Relaxed structures from a DFT study of Ba on C's site in C (Fd-3m)

They can include metastable forms and reference structures, such as a clean host or a free molecule. Learned potentials proposed many of the starting structures, and made any amorphous part.

A periodic cell (BaC127, charge +2, net moment 2 μB), relaxed in DD-RSH-CAM:
128
Lattice="7.1195 -7.1195 0 7.1195 0 7.1195 0 -7.1195 7.1195" pbc="T T T"
C 4.855 -3.963 1.34
C 3.154 -2.264 1.335
C 1.647 -0.748 1.637
C 6.369 -5.45 1.667
C 3.983 -4.889 2.229
C 2.228 -3.134 2.227
C 7.586 -8.509 2.277
C 5.731 -6.647 2.284
C 6.684 -7.555 3.129
C 8.448 -5.789 3.13
C 3.113 -4.007 3.111
C 4.895 -2.222 3.109
C 3.153 -0.449 3.15
C 4.855 -5.778 3.155
C 6.672 -3.96 3.157
C 1.339 -2.264 3.151
C 7.56 -10.234 4.003
C 5.784 -8.455 4.006
C 9.348 -8.46 4.021
C 4.004 -6.678 4.003
C 7.564 -6.673 4.017
C 2.229 -4.89 3.983
C 5.778 -4.887 4.025
C 4.003 -3.116 4.002
C 6.672 -2.272 4.846
C 4.855 -0.453 4.85
C 6.678 -9.342 4.895
C 4.899 -7.563 4.895
C 8.457 -7.564 4.902
C 3.154 -5.782 4.854
C 6.675 -5.783 4.902
C 10.236 -5.786 4.895
C 1.34 -3.966 4.853
C 4.896 -4.008 4.895
C 8.456 -4.007 4.895
C 3.114 -2.224 4.893
C 7.587 -11.958 5.728
C 2.279 -6.656 5.73
C 5.784 -10.231 5.782
C 9.348 -10.215 5.777
C 4.008 -8.456 5.782
C 7.564 -8.451 5.786
C 11.103 -8.462 5.776
C 5.787 -6.675 5.786
C 9.343 -6.673 5.785
C 4.022 -4.89 5.777
C 7.566 -4.897 5.785
C 5.777 -3.138 5.774
C 6.361 -0.788 6.333
C 1.651 -5.477 6.369
C 6.685 -11.107 6.682
C 4.899 -9.342 6.674
C 8.457 -9.336 6.673
C 3.132 -7.558 6.679
C 6.677 -7.563 6.674
C 10.228 -7.566 6.671
C 4.904 -5.784 6.672
C 8.455 -5.785 6.673
C 12.006 -5.795 6.683
C 3.154 -3.967 6.669
C 6.675 -4.014 6.67
C 10.236 -4.008 6.674
C 4.854 -2.269 6.665
C 8.448 -2.243 6.677
C 9.399 -11.96 7.544
C 12.848 -8.517 7.535
Ba 7.504 -13.791 7.551
C 5.73 -11.952 7.591
C 4.004 -10.234 7.56
C 7.565 -10.219 7.564
C 11.123 -10.235 7.564
C 2.279 -8.508 7.581
C 5.787 -8.451 7.562
C 9.343 -8.452 7.564
C 4.018 -6.675 7.562
C 7.565 -6.674 7.563
C 11.113 -6.675 7.562
C 5.787 -4.898 7.563
C 9.342 -4.898 7.561
C 7.564 -3.13 7.561
C 8.449 -11.106 8.448
C 12.006 -7.555 8.442
C 3.131 -5.792 8.445
C 6.684 -2.242 8.443
C 6.675 -9.335 8.454
C 10.236 -9.342 8.451
C 4.904 -7.565 8.453
C 8.455 -7.564 8.451
C 6.677 -5.786 8.451
C 10.228 -5.784 8.453
C 4.898 -4.008 8.451
C 8.457 -4.014 8.452
C 11.127 -12.014 9.343
C 9.348 -10.23 9.344
C 12.902 -10.238 9.343
C 4.021 -8.46 9.346
C 7.566 -8.452 9.339
C 11.125 -8.456 9.343
C 5.787 -6.674 9.339
C 9.342 -6.676 9.339
C 7.564 -4.898 9.339
C 9.397 -13.812 9.395
C 7.546 -11.947 9.41
C 5.777 -10.212 9.35
C 10.237 -11.125 10.232
C 8.456 -9.342 10.23
C 12.019 -9.343 10.232
C 6.674 -7.567 10.223
C 10.236 -7.563 10.229
C 4.898 -5.787 10.23
C 8.457 -5.785 10.223
C 6.678 -4.008 10.23
C 11.123 -13.792 11.121
C 9.347 -12.013 11.126
C 12.903 -12.014 11.12
C 7.567 -10.235 11.121
C 11.125 -10.235 11.122
C 5.778 -8.464 11.1
C 9.348 -8.457 11.118
C 7.564 -6.677 11.107
C 12.019 -11.125 12.013
C 10.237 -9.344 12.013
C 8.448 -7.56 11.995
C 6.686 -5.794 11.996
C 12.85 -13.822 12.841
C 7.545 -8.523 12.835
C 11.126 -12.014 12.901
C 9.348 -10.239 12.9

A periodic cell (BaC127, charge +1, net moment 1 μB), relaxed in DD-RSH-CAM:
128
Lattice="7.1195 -7.1195 0 7.1195 0 7.1195 0 -7.1195 7.1195" pbc="T T T"
C 4.83 -3.931 1.345
C 3.155 -2.268 1.319
C 1.602 -0.728 1.476
C 6.329 -5.367 1.696
C 7.607 -8.511 2.241
C 3.969 -4.872 2.238
C 2.229 -3.131 2.223
C 5.699 -6.6 2.313
C 6.687 -7.541 3.113
C 8.436 -5.789 3.109
C 3.102 -4.001 3.119
C 1.341 -2.255 3.136
C 4.891 -2.209 3.117
C 3.136 -0.451 3.13
C 4.835 -5.756 3.174
C 6.662 -3.933 3.178
C 7.564 -10.237 4.001
C 5.79 -8.451 3.992
C 9.345 -8.458 4.01
C 3.993 -6.672 4.013
C 7.563 -6.67 4.008
C 2.222 -4.894 3.997
C 5.768 -4.872 4.038
C 3.999 -3.11 4.007
C 6.681 -9.341 4.888
C 4.902 -7.564 4.887
C 8.458 -7.564 4.893
C 3.137 -5.791 4.872
C 6.673 -5.781 4.899
C 10.24 -5.793 4.888
C 1.335 -3.978 4.87
C 4.889 -4.002 4.907
C 8.46 -4.017 4.884
C 6.686 -2.27 4.85
C 3.113 -2.222 4.895
C 4.876 -0.453 4.871
C 7.583 -11.984 5.75
C 2.264 -6.687 5.746
C 5.787 -10.231 5.779
C 9.345 -10.222 5.782
C 4.018 -8.461 5.77
C 7.565 -8.451 5.78
C 11.115 -8.46 5.78
C 5.788 -6.676 5.781
C 9.346 -6.676 5.781
C 4.011 -4.894 5.785
C 7.568 -4.901 5.78
C 5.782 -3.133 5.777
C 1.594 -5.572 6.425
C 6.527 -0.751 6.395
C 6.675 -11.103 6.692
C 4.901 -9.344 6.669
C 8.457 -9.335 6.672
C 3.14 -7.58 6.666
C 6.678 -7.563 6.67
C 10.235 -7.564 6.671
C 4.902 -5.788 6.67
C 8.459 -5.789 6.67
C 12.017 -5.789 6.695
C 3.141 -3.977 6.676
C 6.679 -4.018 6.667
C 10.244 -4.016 6.668
C 4.868 -2.259 6.669
C 8.474 -2.268 6.654
C 9.383 -11.983 7.546
C 2.301 -8.541 7.55
C 12.88 -8.522 7.516
C 5.691 -11.902 7.617
C 3.998 -10.228 7.558
C 7.561 -10.215 7.567
C 11.125 -10.237 7.561
C 5.787 -8.45 7.559
C 9.346 -8.45 7.562
C 4.015 -6.683 7.555
C 7.567 -6.676 7.56
C 11.118 -6.67 7.564
C 5.788 -4.902 7.56
C 9.346 -4.901 7.558
C 7.575 -3.137 7.551
Ba 7.347 -13.713 7.735
C 10.241 -9.341 8.447
C 4.903 -7.567 8.45
C 12.016 -7.541 8.441
C 3.126 -5.801 8.438
C 6.679 -5.789 8.45
C 4.899 -4.012 8.448
C 8.461 -4.018 8.45
C 6.693 -2.251 8.434
C 8.439 -11.103 8.455
C 6.672 -9.329 8.457
C 8.458 -7.563 8.45
C 10.229 -5.78 8.456
C 9.381 -13.837 9.347
C 11.127 -12.022 9.337
C 9.349 -10.23 9.34
C 12.91 -10.243 9.336
C 4.014 -8.46 9.34
C 7.568 -8.45 9.34
C 11.135 -8.451 9.336
C 5.789 -6.678 9.338
C 9.345 -6.675 9.339
C 7.567 -4.902 9.338
C 7.518 -11.905 9.437
C 5.765 -10.192 9.36
C 10.239 -11.131 10.224
C 8.459 -9.344 10.227
C 12.026 -9.345 10.222
C 6.678 -7.567 10.226
C 10.241 -7.563 10.226
C 4.9 -5.792 10.229
C 8.458 -5.788 10.227
C 6.681 -4.012 10.229
C 11.126 -13.801 11.119
C 9.347 -12.023 11.112
C 12.909 -12.022 11.12
C 7.567 -10.228 11.127
C 11.133 -10.241 11.113
C 5.785 -8.461 11.111
C 9.356 -8.461 11.108
C 7.572 -6.684 11.112
C 12.025 -11.131 12.01
C 10.246 -9.354 12.002
C 8.462 -7.581 11.99
C 6.691 -5.802 12.004
C 7.58 -8.546 12.823
C 12.893 -13.84 12.86
C 11.134 -12.023 12.899
C 9.358 -10.26 12.887

A periodic cell (BaC127), relaxed in DD-RSH-CAM:
128
Lattice="7.1195 -7.1195 0 7.1195 0 7.1195 0 -7.1195 7.1195" pbc="T T T"
C 3.15 -2.259 1.316
C 4.821 -3.93 1.352
C 1.593 -0.7 1.454
C 6.277 -5.381 1.734
C 7.608 -8.493 2.229
C 3.96 -4.872 2.246
C 2.227 -3.123 2.222
C 5.675 -6.598 2.333
C 6.679 -7.539 3.113
C 8.431 -5.789 3.112
C 3.098 -3.998 3.12
C 1.338 -2.244 3.13
C 4.889 -2.206 3.12
C 3.137 -0.446 3.13
C 4.82 -5.766 3.188
C 6.653 -3.932 3.186
C 7.57 -10.237 4
C 5.793 -8.455 3.993
C 9.346 -8.455 4.009
C 3.993 -6.676 4.012
C 7.559 -6.67 4.009
C 2.227 -4.896 3.994
C 5.76 -4.872 4.046
C 3.997 -3.107 4.01
C 6.683 -9.348 4.889
C 4.904 -7.569 4.886
C 8.456 -7.565 4.894
C 3.15 -5.802 4.859
C 6.671 -5.78 4.902
C 10.239 -5.792 4.889
C 1.338 -3.988 4.874
C 4.889 -3.997 4.911
C 8.459 -4.014 4.885
C 6.691 -2.259 4.859
C 3.112 -2.22 4.898
C 4.878 -0.444 4.874
C 7.608 -12.009 5.744
C 2.297 -6.691 5.709
C 5.793 -10.244 5.782
C 9.346 -10.228 5.782
C 4.025 -8.468 5.769
C 7.566 -8.456 5.781
C 11.118 -8.455 5.782
C 5.788 -6.678 5.781
C 9.345 -6.676 5.781
C 4.013 -4.896 5.78
C 7.567 -4.899 5.782
C 5.784 -3.122 5.781
C 1.592 -5.662 6.419
C 6.557 -0.704 6.414
C 6.68 -11.124 6.698
C 4.904 -9.351 6.668
C 8.456 -9.343 6.672
C 3.149 -7.584 6.653
C 6.679 -7.567 6.67
C 10.234 -7.564 6.672
C 4.904 -5.788 6.668
C 8.458 -5.788 6.67
C 12.015 -5.788 6.699
C 3.137 -3.987 6.672
C 6.68 -4.012 6.668
C 10.242 -4.014 6.668
C 8.475 -2.257 6.653
C 4.878 -2.244 6.674
C 9.386 -12.008 7.517
C 2.298 -8.528 7.545
C 12.897 -8.495 7.521
C 5.675 -11.905 7.637
C 3.993 -10.225 7.562
C 7.559 -10.228 7.567
C 11.127 -10.236 7.556
C 5.788 -8.456 7.559
C 9.345 -8.456 7.561
C 4.018 -6.687 7.55
C 7.567 -6.678 7.559
C 11.117 -6.67 7.567
C 5.79 -4.9 7.559
C 9.344 -4.899 7.559
C 7.575 -3.128 7.55
Ba 7.371 -13.611 7.75
C 8.431 -11.125 8.448
C 10.239 -9.348 8.445
C 4.904 -7.569 8.448
C 8.458 -7.567 8.449
C 12.015 -7.538 8.45
C 3.127 -5.804 8.432
C 6.68 -5.789 8.448
C 4.901 -4.01 8.445
C 8.46 -4.012 8.448
C 6.695 -2.236 8.433
C 6.671 -9.336 8.457
C 10.226 -5.78 8.457
C 9.386 -13.839 9.348
C 11.128 -12.024 9.332
C 9.343 -10.244 9.333
C 12.913 -10.239 9.332
C 4.013 -8.457 9.341
C 7.567 -8.456 9.338
C 11.133 -8.455 9.334
C 5.79 -6.678 9.337
C 9.344 -6.678 9.338
C 7.568 -4.9 9.337
C 7.491 -11.908 9.448
C 5.76 -10.191 9.365
C 10.238 -11.136 10.22
C 8.459 -9.352 10.223
C 12.027 -9.347 10.22
C 6.68 -7.569 10.225
C 10.242 -7.569 10.224
C 4.901 -5.792 10.227
C 8.46 -5.788 10.225
C 6.683 -4.01 10.227
C 11.127 -13.8 11.12
C 9.343 -12.023 11.112
C 12.913 -12.024 11.118
C 7.562 -10.225 11.131
C 11.134 -10.246 11.111
C 5.784 -8.456 11.115
C 9.356 -8.469 11.101
C 7.576 -6.687 11.109
C 12.027 -11.136 12.009
C 10.248 -9.358 11.998
C 8.475 -7.584 11.98
C 6.696 -5.804 12.001
C 7.583 -8.527 12.829
C 12.897 -13.836 12.861
C 11.133 -12.023 12.902
C 9.357 -10.256 12.888

A periodic cell (BaC127, charge -1, net moment 1 μB), relaxed in DD-RSH-CAM:
128
Lattice="7.1195 -7.1195 0 7.1195 0 7.1195 0 -7.1195 7.1195" pbc="T T T"
C 4.84 -3.95 1.339
C 3.152 -2.261 1.317
C 1.635 -0.735 1.561
C 6.304 -5.407 1.708
C 3.972 -4.88 2.238
C 2.229 -3.128 2.223
C 7.611 -8.499 2.251
C 5.703 -6.612 2.303
C 6.684 -7.545 3.114
C 8.438 -5.792 3.113
C 3.104 -4.004 3.114
C 1.333 -2.251 3.138
C 4.895 -2.213 3.114
C 3.145 -0.441 3.139
C 4.841 -5.779 3.168
C 6.667 -3.952 3.166
C 7.568 -10.236 4.001
C 5.791 -8.452 3.996
C 9.348 -8.457 4.013
C 4 -6.674 4.005
C 7.562 -6.672 4.009
C 2.229 -4.895 3.99
C 5.768 -4.88 4.033
C 4.001 -3.112 4.006
C 6.681 -9.346 4.89
C 4.901 -7.566 4.888
C 8.456 -7.565 4.896
C 3.152 -5.801 4.857
C 6.673 -5.781 4.899
C 10.237 -5.789 4.891
C 1.333 -3.98 4.866
C 4.895 -4.004 4.905
C 8.456 -4.01 4.888
C 6.689 -2.262 4.856
C 3.112 -2.221 4.896
C 4.868 -0.441 4.864
C 7.612 -11.985 5.738
C 2.286 -6.66 5.723
C 5.791 -10.241 5.785
C 9.348 -10.223 5.78
C 4.015 -8.46 5.777
C 7.566 -8.454 5.783
C 11.112 -8.458 5.779
C 5.787 -6.676 5.782
C 9.343 -6.676 5.783
C 4.017 -4.893 5.778
C 7.565 -4.898 5.782
C 5.781 -3.128 5.778
C 1.633 -5.555 6.386
C 6.442 -0.747 6.372
C 6.684 -11.123 6.692
C 4.901 -9.348 6.671
C 8.457 -9.341 6.672
C 3.135 -7.57 6.667
C 6.678 -7.566 6.671
C 10.232 -7.565 6.672
C 4.903 -5.787 6.67
C 8.457 -5.786 6.671
C 12.015 -5.793 6.692
C 3.146 -3.978 6.677
C 6.678 -4.011 6.669
C 10.239 -4.01 6.671
C 4.868 -2.254 6.677
C 8.461 -2.241 6.667
C 9.392 -11.984 7.516
C 12.871 -8.503 7.517
C 5.703 -11.933 7.624
C 4 -10.232 7.564
C 7.562 -10.228 7.565
C 11.125 -10.235 7.556
C 2.287 -8.515 7.575
C 5.787 -8.454 7.561
C 9.344 -8.454 7.561
C 4.014 -6.681 7.556
C 7.566 -6.676 7.561
C 11.117 -6.673 7.565
C 5.788 -4.898 7.56
C 9.343 -4.898 7.561
C 7.57 -3.123 7.555
Ba 7.439 -13.693 7.667
C 8.438 -11.124 8.445
C 10.237 -9.346 8.448
C 12.014 -7.545 8.444
C 3.125 -5.799 8.437
C 4.899 -4.007 8.448
C 8.458 -4.011 8.45
C 6.691 -2.232 8.436
C 6.673 -9.338 8.456
C 4.903 -7.567 8.45
C 8.457 -7.566 8.451
C 6.678 -5.787 8.45
C 10.228 -5.782 8.455
C 11.126 -12.021 9.335
C 9.342 -10.24 9.336
C 12.911 -10.235 9.334
C 4.017 -8.459 9.344
C 7.565 -8.454 9.339
C 11.13 -8.453 9.335
C 5.788 -6.677 9.339
C 9.343 -6.676 9.339
C 7.566 -4.899 9.338
C 9.392 -13.839 9.371
C 7.506 -11.937 9.419
C 5.768 -10.204 9.358
C 10.236 -11.131 10.225
C 8.456 -9.349 10.227
C 12.023 -9.344 10.224
C 6.678 -7.568 10.226
C 10.239 -7.566 10.228
C 4.899 -5.789 10.23
C 8.458 -5.787 10.226
C 6.68 -4.007 10.23
C 11.125 -13.799 11.121
C 9.342 -12.021 11.116
C 12.911 -12.022 11.122
C 7.559 -10.232 11.124
C 11.13 -10.24 11.116
C 5.781 -8.459 11.109
C 9.348 -8.46 11.112
C 7.57 -6.682 11.114
C 12.023 -11.132 12.013
C 10.241 -9.35 12.007
C 8.461 -7.57 11.997
C 6.692 -5.801 12.006
C 7.552 -8.516 12.84
C 12.872 -13.84 12.854
C 11.13 -12.021 12.904
C 9.348 -10.245 12.896

A periodic cell (BaC127, charge -2), relaxed in DD-RSH-CAM:
128
Lattice="7.1195 -7.1195 0 7.1195 0 7.1195 0 -7.1195 7.1195" pbc="T T T"
C 4.858 -3.967 1.327
C 3.151 -2.259 1.324
C 1.657 -0.75 1.636
C 6.358 -5.455 1.662
C 3.986 -4.888 2.23
C 2.23 -3.131 2.227
C 7.617 -8.504 2.272
C 5.729 -6.624 2.28
C 6.687 -7.551 3.115
C 8.446 -5.793 3.114
C 3.111 -4.008 3.109
C 1.328 -2.258 3.145
C 4.899 -2.221 3.108
C 3.15 -0.436 3.146
C 4.858 -5.791 3.151
C 6.681 -3.967 3.151
C 7.566 -10.234 4.003
C 9.349 -8.459 4.018
C 5.789 -8.45 4
C 4.004 -6.671 4.002
C 7.564 -6.673 4.008
C 2.23 -4.891 3.987
C 5.776 -4.887 4.02
C 4.003 -3.115 4.003
C 6.677 -9.345 4.892
C 4.897 -7.564 4.891
C 8.457 -7.565 4.898
C 3.151 -5.794 4.858
C 6.675 -5.782 4.897
C 10.237 -5.786 4.892
C 1.328 -3.972 4.859
C 4.899 -4.009 4.897
C 8.454 -4.005 4.892
C 6.681 -2.264 4.854
C 3.111 -2.221 4.896
C 4.858 -0.439 4.854
C 7.617 -11.965 5.732
C 2.278 -6.63 5.732
C 5.789 -10.237 5.788
C 9.349 -10.219 5.778
C 4.005 -8.452 5.785
C 7.565 -8.453 5.784
C 11.105 -8.462 5.775
C 5.786 -6.674 5.784
C 9.342 -6.675 5.784
C 4.02 -4.889 5.777
C 7.564 -4.896 5.784
C 5.777 -3.133 5.774
C 6.358 -0.775 6.343
C 1.657 -5.48 6.368
C 6.687 -11.122 6.685
C 4.897 -9.346 6.674
C 8.457 -9.34 6.672
C 3.123 -7.557 6.68
C 6.676 -7.565 6.672
C 10.23 -7.566 6.671
C 4.902 -5.784 6.671
C 8.456 -5.785 6.672
C 12.016 -5.798 6.685
C 3.151 -3.971 6.681
C 6.675 -4.01 6.67
C 10.237 -4.005 6.674
C 4.858 -2.263 6.678
C 8.447 -2.226 6.68
C 9.397 -11.965 7.518
C 12.849 -8.511 7.512
Ba 7.521 -13.795 7.562
C 5.729 -11.958 7.612
C 4.004 -10.235 7.567
C 7.564 -10.229 7.564
C 11.123 -10.234 7.557
C 2.277 -8.504 7.606
C 5.786 -8.453 7.563
C 9.343 -8.453 7.562
C 4.012 -6.675 7.562
C 7.564 -6.675 7.562
C 11.119 -6.675 7.562
C 5.786 -4.896 7.561
C 9.342 -4.896 7.563
C 7.564 -3.12 7.56
C 8.447 -11.124 8.444
C 12.016 -7.552 8.439
C 3.123 -5.792 8.445
C 6.687 -2.228 8.439
C 6.675 -9.34 8.454
C 10.237 -9.345 8.45
C 4.902 -7.566 8.453
C 8.456 -7.565 8.452
C 6.676 -5.785 8.452
C 10.23 -5.783 8.454
C 4.897 -4.004 8.45
C 8.457 -4.01 8.453
C 11.125 -12.017 9.339
C 9.341 -10.236 9.339
C 12.908 -10.232 9.337
C 4.02 -8.46 9.348
C 7.564 -8.454 9.341
C 11.127 -8.45 9.337
C 5.786 -6.675 9.341
C 9.342 -6.675 9.341
C 7.565 -4.896 9.341
C 9.397 -13.839 9.392
C 7.521 -11.959 9.397
C 5.777 -10.217 9.35
C 10.234 -11.126 10.23
C 8.454 -9.345 10.232
C 12.019 -9.341 10.228
C 6.675 -7.567 10.227
C 10.237 -7.564 10.232
C 4.897 -5.786 10.233
C 8.458 -5.784 10.227
C 6.678 -4.004 10.233
C 11.123 -13.798 11.123
C 9.341 -12.017 11.121
C 12.909 -12.019 11.124
C 7.557 -10.235 11.122
C 11.125 -10.235 11.122
C 5.777 -8.462 11.104
C 9.341 -8.452 11.123
C 7.564 -6.677 11.117
C 12.019 -11.128 12.016
C 10.234 -9.343 12.014
C 8.446 -7.557 12.011
C 6.687 -5.798 12.009
C 12.848 -13.845 12.844
C 7.521 -8.51 12.846
C 11.127 -12.019 12.906
C 9.341 -10.233 12.905

A periodic cell (BaC127, charge +4, net moment 2 μB), relaxed in DD-RSH-CAM:
128
Lattice="7.1195 -7.1195 0 7.1195 0 7.1195 0 -7.1195 7.1195" pbc="T T T"
C 3.158 -2.267 1.345
C 4.849 -3.958 1.355
C 1.657 -0.754 1.634
C 6.348 -5.435 1.676
C 3.979 -4.885 2.231
C 2.233 -3.137 2.226
C 7.577 -8.495 2.26
C 5.736 -6.651 2.276
C 6.685 -7.551 3.132
C 8.445 -5.792 3.133
C 3.112 -4.005 3.112
C 1.36 -2.262 3.149
C 4.895 -2.222 3.109
C 4.851 -5.761 3.157
C 6.653 -3.959 3.158
C 3.157 -0.458 3.154
C 7.553 -10.235 4.003
C 5.783 -8.457 4.004
C 9.352 -8.458 4.023
C 4.006 -6.685 4.002
C 7.565 -6.674 4.02
C 2.233 -4.891 3.982
C 5.777 -4.886 4.028
C 4.005 -3.115 4.002
C 6.653 -2.271 4.847
C 4.851 -0.469 4.848
C 6.679 -9.341 4.895
C 4.902 -7.563 4.895
C 8.457 -7.565 4.903
C 3.157 -5.772 4.851
C 6.676 -5.784 4.903
C 10.234 -5.787 4.896
C 1.36 -3.968 4.856
C 4.895 -4.009 4.896
C 8.454 -4.009 4.895
C 3.112 -2.225 4.893
C 7.577 -11.974 5.745
C 2.277 -6.661 5.736
C 5.783 -10.232 5.78
C 9.353 -10.213 5.779
C 4.01 -8.458 5.779
C 7.564 -8.451 5.786
C 11.099 -8.465 5.774
C 5.789 -6.676 5.786
C 9.341 -6.674 5.786
C 4.026 -4.89 5.778
C 7.565 -4.899 5.785
C 5.776 -3.142 5.774
C 6.348 -0.795 6.328
C 1.657 -5.476 6.37
C 4.849 -2.272 6.65
C 6.684 -11.102 6.686
C 4.901 -9.341 6.673
C 8.457 -9.334 6.672
C 3.141 -7.557 6.681
C 6.678 -7.563 6.674
C 10.225 -7.566 6.671
C 4.907 -5.784 6.672
C 8.454 -5.787 6.674
C 11.996 -5.796 6.685
C 3.158 -3.963 6.66
C 6.675 -4.017 6.671
C 10.234 -4.009 6.674
C 8.447 -2.248 6.679
C 12.851 -8.513 7.538
Ba 7.504 -13.793 7.562
C 5.732 -11.956 7.585
C 9.4 -11.962 7.55
C 4.006 -10.235 7.552
C 7.565 -10.216 7.564
C 11.125 -10.234 7.572
C 2.281 -8.507 7.574
C 5.789 -8.451 7.561
C 9.341 -8.451 7.564
C 4.024 -6.675 7.562
C 7.565 -6.675 7.562
C 11.107 -6.675 7.562
C 5.788 -4.899 7.563
C 9.341 -4.899 7.561
C 7.565 -3.134 7.561
C 8.447 -11.101 8.446
C 11.997 -7.554 8.44
C 3.141 -5.792 8.443
C 6.684 -2.247 8.438
C 6.675 -9.333 8.454
C 10.234 -9.341 8.45
C 4.908 -7.565 8.453
C 8.455 -7.563 8.45
C 6.678 -5.787 8.45
C 10.225 -5.783 8.454
C 4.901 -4.008 8.451
C 8.457 -4.016 8.453
C 11.13 -12.011 9.346
C 9.348 -10.229 9.346
C 12.902 -10.237 9.345
C 4.026 -8.46 9.346
C 7.566 -8.451 9.339
C 11.123 -8.456 9.344
C 5.789 -6.674 9.339
C 9.341 -6.676 9.339
C 7.564 -4.899 9.339
C 9.397 -13.808 9.389
C 7.548 -11.955 9.399
C 5.776 -10.208 9.35
C 10.236 -11.125 10.231
C 8.454 -9.341 10.229
C 12.018 -9.343 10.23
C 6.675 -7.566 10.221
C 10.234 -7.563 10.228
C 4.902 -5.786 10.229
C 8.457 -5.784 10.222
C 6.679 -4.009 10.229
C 11.125 -13.784 11.122
C 9.348 -12.012 11.125
C 12.903 -12.012 11.121
C 7.574 -10.235 11.122
C 11.125 -10.234 11.122
C 5.777 -8.463 11.096
C 9.348 -8.457 11.119
C 7.565 -6.676 11.104
C 12.018 -11.126 12.013
C 10.236 -9.344 12.013
C 8.445 -7.558 11.991
C 6.685 -5.799 11.992
C 12.856 -13.818 12.849
C 7.548 -8.514 12.844
C 11.123 -12.013 12.9
C 9.348 -10.24 12.898

A periodic cell (BaC127, charge +3, net moment 1 μB), relaxed in DD-RSH-CAM:
128
Lattice="7.1195 -7.1195 0 7.1195 0 7.1195 0 -7.1195 7.1195" pbc="T T T"
C 4.855 -3.959 1.349
C 3.157 -2.264 1.332
C 1.657 -0.748 1.628
C 6.37 -5.434 1.675
C 3.982 -4.883 2.227
C 2.23 -3.131 2.223
C 7.589 -8.504 2.268
C 5.742 -6.643 2.276
C 6.69 -7.552 3.126
C 8.451 -5.787 3.128
C 3.111 -4.003 3.107
C 1.342 -2.262 3.146
C 4.895 -2.219 3.104
C 3.155 -0.449 3.147
C 4.855 -5.761 3.151
C 6.66 -3.955 3.156
C 7.562 -10.233 3.997
C 5.787 -8.453 4.002
C 9.35 -8.458 4.015
C 4.009 -6.679 3.997
C 7.568 -6.671 4.015
C 2.23 -4.888 3.98
C 5.778 -4.883 4.024
C 4.003 -3.113 3.997
C 3.156 -5.778 4.848
C 1.342 -3.965 4.849
C 6.661 -2.272 4.839
C 4.856 -0.465 4.844
C 6.683 -9.341 4.889
C 4.903 -7.561 4.89
C 8.461 -7.564 4.897
C 6.678 -5.782 4.899
C 10.24 -5.786 4.892
C 4.894 -4.007 4.892
C 8.46 -4.007 4.891
C 3.112 -2.223 4.888
C 7.589 -11.961 5.727
C 2.281 -6.66 5.729
C 5.787 -10.228 5.777
C 9.35 -10.215 5.772
C 4.012 -8.455 5.776
C 11.103 -8.463 5.768
C 7.566 -8.449 5.781
C 5.79 -6.674 5.782
C 9.345 -6.672 5.78
C 4.023 -4.889 5.774
C 7.569 -4.897 5.781
C 5.778 -3.139 5.768
C 6.373 -0.791 6.321
C 1.657 -5.48 6.366
C 4.856 -2.266 6.647
C 6.689 -11.103 6.678
C 4.903 -9.34 6.669
C 8.461 -9.333 6.666
C 3.138 -7.557 6.674
C 6.681 -7.561 6.669
C 10.23 -7.564 6.666
C 4.907 -5.782 6.667
C 8.459 -5.785 6.669
C 12.007 -5.796 6.681
C 3.156 -3.963 6.662
C 6.678 -4.015 6.666
C 10.24 -4.008 6.67
C 8.452 -2.245 6.671
C 9.402 -11.962 7.543
C 12.861 -8.512 7.527
Ba 7.502 -13.791 7.56
C 5.741 -11.952 7.587
C 4.009 -10.234 7.551
C 7.568 -10.215 7.559
C 11.128 -10.231 7.563
C 2.283 -8.504 7.571
C 5.79 -8.449 7.556
C 9.345 -8.45 7.558
C 4.022 -6.673 7.557
C 7.568 -6.673 7.557
C 11.114 -6.673 7.557
C 5.79 -4.897 7.558
C 9.345 -4.897 7.556
C 7.569 -3.131 7.555
C 8.451 -11.101 8.443
C 6.678 -9.331 8.448
C 10.24 -9.338 8.444
C 4.907 -7.563 8.448
C 8.459 -7.561 8.445
C 12.007 -7.55 8.434
C 3.137 -5.789 8.44
C 6.681 -5.785 8.446
C 10.23 -5.782 8.448
C 4.903 -4.006 8.445
C 8.461 -4.013 8.448
C 6.689 -2.243 8.437
C 11.131 -12.011 9.338
C 5.778 -10.206 9.347
C 9.352 -10.228 9.34
C 12.906 -10.237 9.337
C 4.023 -8.457 9.34
C 11.13 -8.454 9.338
C 7.569 -8.449 9.333
C 5.79 -6.672 9.333
C 9.345 -6.674 9.334
C 7.566 -4.897 9.334
C 9.401 -13.806 9.385
C 7.553 -11.944 9.405
C 10.242 -11.123 10.226
C 8.46 -9.339 10.224
C 12.024 -9.341 10.225
C 6.678 -7.564 10.216
C 10.24 -7.561 10.223
C 4.903 -5.785 10.224
C 8.461 -5.782 10.217
C 6.683 -4.005 10.225
C 11.128 -13.786 11.117
C 9.352 -12.01 11.121
C 12.906 -12.012 11.113
C 7.576 -10.233 11.116
C 11.13 -10.233 11.117
C 5.778 -8.462 11.091
C 9.352 -8.456 11.112
C 7.568 -6.675 11.1
C 12.024 -11.124 12.008
C 10.242 -9.343 12.007
C 8.451 -7.559 11.986
C 6.69 -5.793 11.988
C 12.863 -13.822 12.839
C 7.554 -8.521 12.829
C 11.13 -12.012 12.896
C 9.352 -10.238 12.894
